Relaxed structures: Ga2AlBAs4

Films of Ga2AlBAs4 with (11-20) faces were cut to different thicknesses. Each has the bulk's composition, and bare surfaces. The in-plane lattice was held at the bulk's, and all atoms relaxed.

Ga2AlBAs4 (R3m), relaxed in HSE06:
{"group": "R3m", "cell": {"a": 3.865, "c": 38.179}, "sites": [["Al", "3a", 0, 0, 0.2501], ["As", "3a", 0, 0, 0.186], ["As", "3a", 0, 0, 0.4315], ["As", "3a", 0, 0, 0.6941], ["As", "3a", 0, 0, 0.9402], ["B", "3a", 0, 0, 0.7482], ["Ga", "3a", 0, 0, 0.0041], ["Ga", "3a", 0, 0, 0.4958]]}

Ga2AlBAs4 (R3m), relaxed in r2SCAN+D4:
{"group": "R3m", "cell": {"a": 3.849, "c": 37.971}, "sites": [["Al", "3a", 0, 0, 0.2502], ["As", "3a", 0, 0, 0.186], ["As", "3a", 0, 0, 0.4317], ["As", "3a", 0, 0, 0.6939], ["As", "3a", 0, 0, 0.9402], ["B", "3a", 0, 0, 0.7482], ["Ga", "3a", 0, 0, 0.004], ["Ga", "3a", 0, 0, 0.4958]]}

The (11-20) surface of Ga2AlBAs4 (R3m), 3.9 Å film, relaxed in HSE06:
16
Lattice="12.9205 -0.0011 0 -1.1553 6.5932 0 0 0 14.9264" pbc="T T F"
As 10.153 3.063 6.135
As 0.933 1.256 6.236
As 6.552 4.933 6.155
As 2.759 6.373 6.856
Ga -0.522 2.992 7.104
B 2.72 1.419 7.191
Al 8.776 4.787 7.18
Ga 5.133 6.49 7.372
Ga 5.711 3.194 7.554
Al 9.354 1.49 7.746
B 2.143 4.716 7.736
Ga -1.1 6.289 7.822
As 3.336 3.077 8.071
As 0.355 4.553 8.69
As 7.13 1.636 8.771
As 9.575 6.359 8.791

The (11-20) surface of Ga2AlBAs4 (R3m), 3.9 Å film, relaxed in PBEsol:
16
Lattice="12.8867 0 0 -1.1517 6.5726 0 0 0 14.9264" pbc="T T F"
As 10.136 3.059 6.115
As 0.929 1.246 6.231
As 6.542 4.944 6.154
As 2.751 6.359 6.866
Ga 12.359 2.967 7.119
B 2.706 1.41 7.197
Al 8.753 4.753 7.212
Ga 5.121 6.482 7.389
Ga 5.697 3.195 7.537
Al 9.329 1.467 7.714
B 2.131 4.696 7.729
Ga 11.783 6.253 7.807
As 3.327 3.073 8.06
As 0.354 4.532 8.696
As 7.117 1.658 8.772
As 9.56 6.345 8.811

The (11-20) surface of Ga2AlBAs4 (R3m), 3.9 Å film, relaxed in r2SCAN:
16
Lattice="12.8941 -0.0063 0 -1.1556 6.5947 0 0 0 14.9264" pbc="T T F"
As 10.134 3.061 6.14
As 0.923 1.257 6.245
As 6.534 4.931 6.165
As 2.755 6.372 6.858
Ga -0.525 2.993 7.105
B 2.715 1.415 7.192
Al 8.76 4.788 7.177
Ga 5.121 6.489 7.373
Ga 5.699 3.192 7.554
Al 9.337 1.49 7.75
B 2.137 4.712 7.734
Ga -1.103 6.29 7.821
As 3.333 3.075 8.068
As 0.345 4.554 8.681
As 7.112 1.633 8.761
As 9.556 6.358 8.786

The (11-20) surface of Ga2AlBAs4 (R3m), 3.9 Å film, relaxed in r2SCAN+D4:
16
Lattice="12.851 -0.0044 0 -1.1508 6.5674 0 0 0 14.9264" pbc="T T F"
As 10.099 3.048 6.132
As 0.918 1.25 6.237
As 6.514 4.915 6.157
As 2.748 6.342 6.847
Ga -0.524 2.983 7.103
B 2.706 1.407 7.188
Al 8.732 4.77 7.176
Ga 5.107 6.466 7.373
Ga 5.682 3.183 7.553
B 2.131 4.691 7.739
Al 9.307 1.486 7.751
Ga -1.099 6.266 7.823
As 3.323 3.058 8.079
As 0.343 4.534 8.69
As 7.089 1.632 8.769
As 9.523 6.331 8.795

The (11-20) surface of Ga2AlBAs4 (R3m), 5.8 Å film, relaxed in HSE06:
24
Lattice="12.9205 -0.0011 0 -1.1553 6.5932 0 0 0 16.8527" pbc="T T F"
As 10.074 2.781 6.134
As 6.385 4.476 6.115
As 0.962 1.214 6.284
Ga -0.511 3.041 6.754
Al 8.746 4.694 6.756
Ga 5.295 6.444 6.878
As 2.807 6.444 7.174
B 2.567 1.431 7.552
Ga 0.157 0.257 8.426
As 7.204 1.567 8.426
Al 9.633 1.93 8.426
As 3.37 3.139 8.426
Ga 5.783 3.606 8.426
As 0.18 4.667 8.426
B 2.213 4.856 8.426
As 9.476 6.274 8.426
B 2.567 1.431 9.301
As 2.807 6.444 9.679
Ga 5.295 6.444 9.975
Ga -0.511 3.041 10.099
Al 8.746 4.694 10.097
As 0.962 1.214 10.569
As 10.074 2.781 10.719
As 6.385 4.476 10.737

The (11-20) surface of Ga2AlBAs4 (R3m), 5.8 Å film, relaxed in PBEsol:
24
Lattice="12.8867 0 0 -1.1517 6.5726 0 0 0 16.8527" pbc="T T F"
As 10.054 2.754 6.117
As 6.361 4.443 6.121
As 0.965 1.206 6.278
Ga -0.516 3.026 6.77
Al 8.723 4.655 6.785
Ga 5.291 6.418 6.901
As 2.793 6.427 7.166
B 2.558 1.435 7.543
Ga 0.156 0.281 8.426
As 7.201 1.584 8.426
Al 9.634 1.961 8.426
As 3.353 3.139 8.426
Ga 5.766 3.617 8.426
As 0.166 4.664 8.426
B 2.195 4.848 8.426
As 9.458 6.267 8.426
B 2.558 1.435 9.31
As 2.793 6.427 9.687
Ga 5.291 6.418 9.951
Ga -0.516 3.026 10.083
Al 8.723 4.655 10.068
As 0.965 1.206 10.575
As 10.054 2.754 10.736
As 6.361 4.443 10.732

The (11-20) surface of Ga2AlBAs4 (R3m), 5.8 Å film, relaxed in r2SCAN:
24
Lattice="12.8941 -0.0063 0 -1.1556 6.5947 0 0 0 16.8527" pbc="T T F"
As 10.055 2.78 6.136
As 6.375 4.479 6.123
As 0.951 1.212 6.289
Ga -0.514 3.038 6.755
Al 8.736 4.697 6.75
Ga 5.284 6.442 6.881
As 2.801 6.441 7.169
B 2.559 1.431 7.55
Ga 0.148 0.247 8.426
As 7.189 1.564 8.426
Al 9.612 1.93 8.426
As 3.365 3.143 8.426
Ga 5.775 3.608 8.426
As 0.169 4.66 8.426
B 2.204 4.85 8.426
As 9.452 6.274 8.426
B 2.559 1.431 9.303
As 2.801 6.441 9.684
Ga 5.284 6.442 9.972
Ga -0.514 3.038 10.098
Al 8.736 4.697 10.102
As 0.951 1.212 10.564
As 10.055 2.78 10.717
As 6.375 4.479 10.73

The (11-20) surface of Ga2AlBAs4 (R3m), 5.8 Å film, relaxed in r2SCAN+D4:
24
Lattice="12.851 -0.0044 0 -1.1508 6.5674 0 0 0 16.8527" pbc="T T F"
As 10.02 2.764 6.133
As 6.35 4.459 6.12
As 0.948 1.204 6.287
Al 8.706 4.68 6.747
Ga -0.512 3.028 6.753
Ga 5.269 6.421 6.88
As 2.793 6.414 7.168
B 2.552 1.424 7.55
Ga 0.147 0.251 8.426
As 7.168 1.562 8.426
Al 9.585 1.928 8.426
As 3.357 3.129 8.426
Ga 5.758 3.599 8.426
As 0.165 4.641 8.426
B 2.195 4.83 8.426
As 9.42 6.247 8.426
B 2.552 1.424 9.303
As 2.793 6.414 9.684
Ga 5.269 6.421 9.972
Ga -0.512 3.028 10.1
Al 8.706 4.68 10.106
As 0.948 1.204 10.566
As 10.02 2.764 10.72
As 6.35 4.459 10.733

The (11-20) surface of Ga2AlBAs4 (R3m), 7.7 Å film, relaxed in HSE06:
32
Lattice="12.9205 -0.0011 0 -1.1553 6.5932 0 0 0 18.7791" pbc="T T F"
As 10.098 2.856 6.094
As 6.332 4.496 6.082
As 1.023 1.268 6.179
Ga -0.489 3.077 6.815
Al 8.671 4.687 6.801
As 2.619 6.224 6.788
Ga 5.058 6.345 6.985
B 2.767 1.454 7.201
Ga 0.202 0.118 8.224
Ga 5.79 3.426 8.248
Al 9.532 1.837 8.261
As 9.543 6.291 8.392
As 7.109 1.393 8.493
As 3.337 2.946 8.504
As 0.263 4.633 8.508
B 2.307 4.986 8.529
As 0.841 1.337 10.271
B 2.885 1.689 10.25
As 6.532 4.689 10.286
As 2.759 6.243 10.275
As 10.121 2.995 10.387
Ga 6.368 0.129 10.531
Al 8.955 5.134 10.518
Ga -0.376 3.414 10.555
B 2.189 4.75 11.578
Ga 5.635 3.048 11.794
Al 9.249 1.39 11.978
As 3.196 2.927 11.991
Ga -1.067 6.373 11.964
As 0.445 4.564 12.6
As 6.91 1.199 12.697
As 9.521 6.152 12.685

The (11-20) surface of Ga2AlBAs4 (R3m), 7.7 Å film, relaxed in PBEsol:
32
Lattice="12.8867 0 0 -1.1517 6.5726 0 0 0 18.7791" pbc="T T F"
As 10.077 2.838 6.08
As 6.301 4.472 6.082
As 1.033 1.255 6.177
Ga -0.489 3.05 6.832
Al 8.639 4.653 6.827
As 2.607 6.215 6.81
Ga 5.048 6.316 7.017
B 2.762 1.455 7.218
Ga 0.203 0.124 8.219
Al 9.518 1.847 8.258
Ga 5.77 3.429 8.255
As 9.523 6.277 8.395
As 7.094 1.403 8.502
As 3.325 2.947 8.508
As 0.261 4.619 8.514
B 2.301 4.967 8.54
B 2.877 1.68 10.239
As 0.837 1.333 10.265
As 6.519 4.689 10.277
As 2.749 6.234 10.271
As 10.099 2.99 10.384
Ga 6.346 0.143 10.524
Al 8.942 5.133 10.521
Ga -0.373 3.411 10.56
B 2.186 4.742 11.561
Ga 5.623 3.03 11.762
Ga -1.064 6.337 11.947
Al 9.215 1.366 11.952
As 3.183 2.929 11.969
As 0.457 4.541 12.602
As 6.877 1.186 12.697
As 9.501 6.124 12.699

The (11-20) surface of Ga2AlBAs4 (R3m), 7.7 Å film, relaxed in r2SCAN:
32
Lattice="12.8941 -0.0063 0 -1.1556 6.5947 0 0 0 18.7791" pbc="T T F"
As 10.08 2.85 6.1
As 6.316 4.493 6.095
As 1.008 1.266 6.191
Ga -0.491 3.079 6.818
Al 8.658 4.686 6.791
As 2.622 6.226 6.778
Ga 5.05 6.344 6.985
B 2.768 1.449 7.189
Ga 0.194 0.12 8.232
Al 9.512 1.83 8.263
Ga 5.78 3.426 8.258
As 9.517 6.285 8.39
As 7.091 1.391 8.486
As 3.335 2.941 8.493
As 0.252 4.637 8.504
B 2.297 4.99 8.521
As 0.829 1.34 10.275
B 2.875 1.693 10.258
As 6.514 4.689 10.293
As 2.757 6.238 10.286
As 10.095 2.988 10.39
Ga 6.357 0.129 10.521
Ga -0.384 3.417 10.547
Al 8.934 5.128 10.516
B 2.19 4.747 11.59
Ga 5.628 3.047 11.794
Al 9.236 1.388 11.988
As 3.2 2.929 12.001
Ga -1.069 6.376 11.961
As 0.43 4.564 12.588
As 6.894 1.196 12.684
As 9.502 6.147 12.679

The (11-20) surface of Ga2AlBAs4 (R3m), 7.7 Å film, relaxed in r2SCAN+D4:
32
Lattice="12.851 -0.0044 0 -1.1508 6.5674 0 0 0 18.7791" pbc="T T F"
As 10.047 2.837 6.098
As 6.293 4.472 6.092
As 1.005 1.262 6.187
Ga -0.489 3.069 6.821
Al 8.628 4.668 6.793
As 2.614 6.197 6.781
Ga 5.035 6.319 6.989
B 2.759 1.444 7.189
Ga 0.193 0.123 8.229
Al 9.482 1.828 8.262
Ga 5.76 3.415 8.257
As 9.486 6.261 8.393
As 7.069 1.387 8.492
As 3.325 2.929 8.496
As 0.25 4.618 8.51
B 2.293 4.967 8.524
As 0.826 1.335 10.269
B 2.868 1.683 10.256
As 6.494 4.67 10.287
As 2.749 6.212 10.283
As 10.062 2.977 10.386
Ga 6.335 0.131 10.523
Al 8.907 5.111 10.517
Ga -0.383 3.406 10.55
B 2.184 4.727 11.59
Ga 5.611 3.035 11.79
Al 9.203 1.385 11.986
As 3.189 2.913 11.999
Ga -1.064 6.352 11.958
As 0.429 4.545 12.592
As 6.868 1.189 12.687
As 9.471 6.121 12.681

The (11-20) surface of Ga2AlBAs4 (R3m), 9.6 Å film, relaxed in HSE06:
40
Lattice="12.9205 -0.0011 0 -1.1553 6.5932 0 0 0 20.7055" pbc="T T F"
As 10.102 2.834 6.066
As 6.309 4.431 6.114
As 1.043 1.254 6.207
Ga -0.482 3.072 6.764
Al 8.672 4.662 6.75
As 2.592 6.2 6.832
Ga 5.027 6.303 6.929
B 2.755 1.438 7.273
Al 9.509 1.81 8.231
Ga 0.24 0.12 8.289
Ga 5.77 3.401 8.313
As 9.563 6.294 8.306
As 7.097 1.37 8.377
As 0.279 4.628 8.435
As 3.327 2.932 8.6
B 2.312 4.992 8.598
Ga 6.356 0.1 10.353
As 0.833 1.32 10.353
B 2.89 1.691 10.353
As 10.05 2.941 10.353
Ga -0.484 3.371 10.353
As 6.467 4.618 10.353
Al 8.904 5.091 10.353
As 2.741 6.172 10.353
As 3.327 2.932 12.105
B 2.312 4.992 12.107
As 7.097 1.37 12.329
As 0.279 4.628 12.27
Ga 0.24 0.12 12.416
Ga 5.77 3.401 12.392
As 9.563 6.294 12.4
Al 9.509 1.81 12.474
B 2.755 1.438 13.432
Ga 5.027 6.303 13.776
Ga -0.482 3.072 13.942
As 2.592 6.2 13.874
Al 8.672 4.662 13.955
As 1.043 1.254 14.499
As 10.102 2.834 14.64
As 6.309 4.431 14.591

The (11-20) surface of Ga2AlBAs4 (R3m), 9.6 Å film, relaxed in PBEsol:
40
Lattice="12.8867 0 0 -1.1517 6.5726 0 0 0 20.7055" pbc="T T F"
As 10.08 2.815 6.055
As 6.28 4.405 6.122
As 1.05 1.24 6.207
Ga -0.484 3.043 6.782
Al 8.643 4.631 6.777
As 2.574 6.189 6.85
Ga 5.009 6.27 6.963
B 2.746 1.438 7.294
Al 9.489 1.818 8.228
Ga 0.252 0.129 8.293
Ga 5.751 3.4 8.323
As 9.551 6.284 8.304
As 7.078 1.375 8.383
As 0.282 4.612 8.438
As 3.316 2.931 8.608
B 2.31 4.973 8.61
Ga 6.333 0.107 10.353
As 0.835 1.321 10.353
B 2.887 1.687 10.353
As 10.02 2.935 10.353
Ga -0.489 3.362 10.353
As 6.449 4.613 10.353
Al 8.888 5.091 10.353
As 2.73 6.157 10.353
As 3.316 2.931 12.097
B 2.31 4.973 12.095
As 7.078 1.375 12.322
As 0.282 4.612 12.268
Ga 0.252 0.129 12.412
Ga 5.751 3.4 12.383
As 9.551 6.284 12.402
Al 9.489 1.818 12.477
B 2.746 1.438 13.411
Ga 5.009 6.27 13.743
Ga -0.484 3.043 13.923
Al 8.643 4.631 13.928
As 2.574 6.189 13.855
As 1.05 1.24 14.499
As 6.28 4.405 14.584
As 10.08 2.815 14.651

The (11-20) surface of Ga2AlBAs4 (R3m), 9.6 Å film, relaxed in r2SCAN:
40
Lattice="12.8941 -0.0063 0 -1.1556 6.5947 0 0 0 20.7055" pbc="T T F"
As 10.084 2.829 6.072
As 6.292 4.43 6.126
As 1.025 1.253 6.218
Al 8.656 4.66 6.743
Ga -0.486 3.073 6.771
As 2.597 6.203 6.817
Ga 5.021 6.302 6.936
B 2.755 1.432 7.259
Al 9.49 1.805 8.235
Ga 0.229 0.121 8.294
Ga 5.76 3.398 8.32
As 9.535 6.288 8.306
As 7.081 1.368 8.38
As 0.268 4.633 8.435
As 3.325 2.926 8.589
B 2.303 4.999 8.59
Ga 6.348 0.096 10.353
As 0.82 1.32 10.353
B 2.88 1.693 10.353
As 10.033 2.937 10.353
Ga -0.481 3.374 10.353
As 6.451 4.617 10.353
Al 8.886 5.084 10.353
As 2.74 6.172 10.353
As 3.325 2.926 12.116
B 2.303 4.999 12.115
As 7.081 1.368 12.325
As 0.268 4.633 12.27
Ga 0.229 0.121 12.411
Ga 5.76 3.398 12.386
As 9.535 6.288 12.399
Al 9.49 1.805 12.47
B 2.755 1.432 13.446
Ga 5.021 6.302 13.769
Ga -0.486 3.073 13.934
As 2.597 6.203 13.888
Al 8.656 4.66 13.962
As 1.025 1.253 14.488
As 10.084 2.829 14.634
As 6.292 4.43 14.58

The (11-20) surface of Ga2AlBAs4 (R3m), 9.6 Å film, relaxed in r2SCAN+D4:
40
Lattice="12.851 -0.0044 0 -1.1508 6.5674 0 0 0 20.7055" pbc="T T F"
As 10.05 2.815 6.074
As 6.268 4.408 6.129
As 1.021 1.247 6.219
Al 8.626 4.642 6.747
Ga -0.483 3.063 6.777
As 2.589 6.174 6.822
Ga 5.006 6.277 6.942
B 2.747 1.427 7.263
Al 9.46 1.802 8.238
Ga 0.229 0.124 8.298
Ga 5.74 3.387 8.325
As 9.505 6.263 8.311
As 7.058 1.364 8.387
As 0.268 4.615 8.442
As 3.315 2.914 8.595
B 2.299 4.976 8.596
Ga 6.325 0.1 10.353
As 0.818 1.316 10.353
B 2.874 1.684 10.353
As 9.998 2.926 10.353
Ga -0.482 3.361 10.353
As 6.43 4.6 10.353
Al 8.857 5.067 10.353
As 2.733 6.149 10.353
As 3.315 2.914 12.11
B 2.299 4.976 12.109
As 7.058 1.364 12.319
As 0.268 4.615 12.264
Ga 0.229 0.124 12.408
Ga 5.74 3.387 12.381
As 9.505 6.263 12.395
Al 9.46 1.802 12.467
B 2.747 1.427 13.442
Ga 5.006 6.277 13.763
Ga -0.483 3.063 13.929
As 2.589 6.174 13.883
Al 8.626 4.642 13.958
As 1.021 1.247 14.486
As 10.05 2.815 14.632
As 6.268 4.408 14.577
